Computed properties of W3VSi5 (Imm2)

This crystal was derived from W3GeSi5 (Imm2; itself made from WSi2 by substitution) by replacing Ge by V.

Structure relaxed by PBE in the program VASP. Relaxed separately: the machine-learned potential SevenNet-0.

Computing times, on virtual CPUs of a shared server
Method | k-points | One run
PBE (VASP) | 9×9×9 | 4 min on 6 CPUs
SevenNet-0 | n/a | under 1 s on 1 CPU
One run is the wall time to compute the 9-atom cell from scratch, at fixed geometry with those k-points, plus any analysis of its bands, orbitals and charges, which differs between methods.

The density of states is a broadened average over interpolated bands, and can be 20% or more from the value at the Fermi level itself. Bulk W3VSi5 was computed with parallel spins. At its relaxed geometry under PBE, one antiparallel start ends within 15 meV per magnetic atom, so the true order is left open.

The crystal is orthorhombic (Imm2). Its primitive cell in fractional coordinates:
a, b, c = 3.228, 6.49, 6.49 Å; α, β, γ = 103.4°, 75.6°, 104.4°
Si 0.8296 0.1629 0.5037
Si 0.8401 0.5043 0.8242
Si 0.5 0.1648 0.1648
Si 0.1704 0.5037 0.1629
Si 0.1599 0.8242 0.5043
V 0.5 0.835 0.835
W 0.8312 0.8375 0.175
W 0.5 0.4926 0.4926
W 0.1688 0.175 0.8375

Property | PBE | SevenNet-0
Formation energy (eV/atom) | −0.198 | −0.395
Spin moment per atom (μB) | 0.11 | n/a
Volume per atom (Å³) | 13.94 | 13.73
Bulk modulus (GPa) | n/a | 198
Density of states at E_F (states/eV per atom) | 0.48 | n/a

It has no band gap in PBE, and the states at the Fermi level are mainly V d and W d.

At 0 K, SevenNet-0 finds no imaginary vibration in a supercell of 18 atoms.